Relaxed structures: Mo2N

In Mo2N, a fraction x of the Mo atoms was replaced by W. Every composition used one cell of 6 atoms with 4 of these sites, and the atoms and the lattice relaxed.

Mo2N (Pmmn), relaxed in MS-B86bl (VASP):
{"group": "Pmmn", "origin": 2, "cell": {"a": 2.882, "b": 4.184, "c": 5.947}, "sites": [["Mo", "2a", 0.25, 0.25, 0.3359], ["Mo", "2a", 0.25, 0.25, 0.8837], ["N", "2b", 0.25, 0.75, 0.379]]}

Mo3WN2 (Pmm2), relaxed in r2SCAN (our DFT code):
{"group": "Pmm2", "cell": {"a": 2.876, "b": 4.191, "c": 5.964}, "sites": [["Mo", "1a", 0, 0, 0.6658], ["Mo", "1d", 0.5, 0.5, 0.3357], ["Mo", "1d", 0.5, 0.5, 0.8841], ["N", "1b", 0, 0.5, 0.6206], ["N", "1c", 0.5, 0, 0.3784], ["W", "1a", 0, 0, 0.1154]]}

Mo3WN2 (Pmm2), relaxed in PBEsol (our DFT code):
{"group": "Pmm2", "cell": {"a": 2.868, "b": 4.17, "c": 5.912}, "sites": [["Mo", "1a", 0, 0, 0.6619], ["Mo", "1d", 0.5, 0.5, 0.3395], ["Mo", "1d", 0.5, 0.5, 0.8834], ["N", "1b", 0, 0.5, 0.6216], ["N", "1c", 0.5, 0, 0.3779], ["W", "1a", 0, 0, 0.1156]]}

Mo3WN2 (Pmm2), relaxed in HSE06 (our DFT code):
{"group": "Pmm2", "cell": {"a": 2.86, "b": 4.171, "c": 5.913}, "sites": [["Mo", "1a", 0, 0, 0.6646], ["Mo", "1d", 0.5, 0.5, 0.3373], ["Mo", "1d", 0.5, 0.5, 0.8827], ["N", "1b", 0, 0.5, 0.62], ["N", "1c", 0.5, 0, 0.3795], ["W", "1a", 0, 0, 0.1158]]}

MoWN (Pmmn), relaxed in r2SCAN (our DFT code):
{"group": "Pmmn", "origin": 2, "cell": {"a": 2.881, "b": 4.177, "c": 5.99}, "sites": [["Mo", "2a", 0.25, 0.25, 0.8826], ["N", "2b", 0.25, 0.75, 0.385], ["W", "2a", 0.25, 0.25, 0.3308]]}

MoWN (Pmmn), relaxed in PBEsol (our DFT code):
{"group": "Pmmn", "origin": 2, "cell": {"a": 2.874, "b": 4.161, "c": 5.939}, "sites": [["Mo", "2a", 0.25, 0.25, 0.882], ["N", "2b", 0.25, 0.75, 0.3834], ["W", "2a", 0.25, 0.25, 0.3338]]}

MoWN (Pmmn), relaxed in LDA (VASP):
{"group": "Pmmn", "origin": 2, "cell": {"a": 2.859, "b": 4.15, "c": 5.908}, "sites": [["Mo", "2a", 0.25, 0.25, 0.8822], ["N", "2b", 0.25, 0.75, 0.3827], ["W", "2a", 0.25, 0.25, 0.3338]]}

MoWN (Pmmn), relaxed in MS-B86bl (VASP):
{"group": "Pmmn", "origin": 2, "cell": {"a": 2.883, "b": 4.175, "c": 5.989}, "sites": [["Mo", "2a", 0.25, 0.25, 0.883], ["N", "2b", 0.25, 0.75, 0.3842], ["W", "2a", 0.25, 0.25, 0.3309]]}

MoWN (Pmmn), relaxed in HSE06 (our DFT code):
{"group": "Pmmn", "origin": 2, "cell": {"a": 2.866, "b": 4.162, "c": 5.944}, "sites": [["Mo", "2a", 0.25, 0.25, 0.8818], ["N", "2b", 0.25, 0.75, 0.3841], ["W", "2a", 0.25, 0.25, 0.3316]]}

MoW3N2 (Pmm2), relaxed in r2SCAN (our DFT code):
{"group": "Pmm2", "cell": {"a": 2.877, "b": 4.181, "c": 6.006}, "sites": [["Mo", "1d", 0.5, 0.5, 0.8834], ["N", "1b", 0, 0.5, 0.6149], ["N", "1c", 0.5, 0, 0.3844], ["W", "1a", 0, 0, 0.1159], ["W", "1a", 0, 0, 0.6702], ["W", "1d", 0.5, 0.5, 0.3313]]}

MoW3N2 (Pmm2), relaxed in PBEsol (our DFT code):
{"group": "Pmm2", "cell": {"a": 2.871, "b": 4.165, "c": 5.958}, "sites": [["Mo", "1d", 0.5, 0.5, 0.8828], ["N", "1b", 0, 0.5, 0.6165], ["N", "1c", 0.5, 0, 0.3831], ["W", "1a", 0, 0, 0.1161], ["W", "1a", 0, 0, 0.667], ["W", "1d", 0.5, 0.5, 0.3345]]}

MoW3N2 (Pmm2), relaxed in HSE06 (our DFT code):
{"group": "Pmm2", "cell": {"a": 2.862, "b": 4.171, "c": 5.966}, "sites": [["Mo", "1d", 0.5, 0.5, 0.8821], ["N", "1b", 0, 0.5, 0.6155], ["N", "1c", 0.5, 0, 0.3842], ["W", "1a", 0, 0, 0.1165], ["W", "1a", 0, 0, 0.6689], ["W", "1d", 0.5, 0.5, 0.3327]]}

W2N (Pmmn), relaxed in MS-B86bl (VASP):
{"group": "Pmmn", "origin": 2, "cell": {"a": 2.88, "b": 4.176, "c": 6.021}, "sites": [["N", "2b", 0.25, 0.75, 0.3834], ["W", "2a", 0.25, 0.25, 0.3304], ["W", "2a", 0.25, 0.25, 0.8859]]}
